Crystal record: Ru2Ni5Ge2Si2 (P3m1)

The starting structure is that of Ni7Ge4 (P-6m2), with 1/2 of the Ge replaced by Si and 2/7 of the Ni replaced by Ru in one ordered arrangement.

Method
We optimised the atoms and lattice with plane-wave PBEsol in VASP, keeping the symmetry. We then ran LAK (VASP) on the result. For comparison we relaxed it with the machine-learned potential MACE-MPA-0.

Computing times, on virtual CPUs of a shared Intel Xeon server
Method | k-points | One run
PBEsol (VASP) | 10×10×3 | 2.7 min on 2 CPUs
LAK (VASP) | 10×10×3 | 5.9 min on 4 CPUs
MACE-MPA-0 | n/a | under 1 s on 1 CPU
One run is the wall time to compute the 11-atom cell from scratch, at fixed geometry with those k-points, plus any analysis of its bands, orbitals and charges, which differs between methods.

The properties listed below are for a state with no moment on Ni. The density of states is a broadened average over interpolated bands, and can be 20% or more from the value at the Fermi level itself.

Structure
The crystal is trigonal (P3m1). Its primitive cell in fractional coordinates:
a, b, c = 3.965, 3.965, 10.101 Å; α, β, γ = 90°, 90°, 120°
Si 0.6667 0.3333 0.2653
Si 0.3333 0.6667 0.9883
Ni 0 0 0.8792
Ni 0 0 0.1096
Ni 0 0 0.634
Ni 0.6667 0.3333 0.5159
Ni 0.3333 0.6667 0.7625
Ge 0.6667 0.3333 0.7593
Ge 0.3333 0.6667 0.497
Ru 0 0 0.3717
Ru 0.3333 0.6667 0.2171

Properties
Formation energy (eV/atom): PBEsol gives −0.325, MACE-MPA-0 gives −0.275
Volume per atom (Å³): PBEsol gives 12.50, MACE-MPA-0 gives 12.89
Bulk modulus (GPa): MACE-MPA-0 gives 168
Density of states within 0.4 eV of E_F (states/eV per atom): PBEsol gives 0.62, LAK gives 0.57

It has no band gap in PBEsol, and the states at the Fermi level are mainly Ni d and Ru d.

Stability
At 0 K, MACE-MPA-0 finds no imaginary vibration in a supercell of 44 atoms.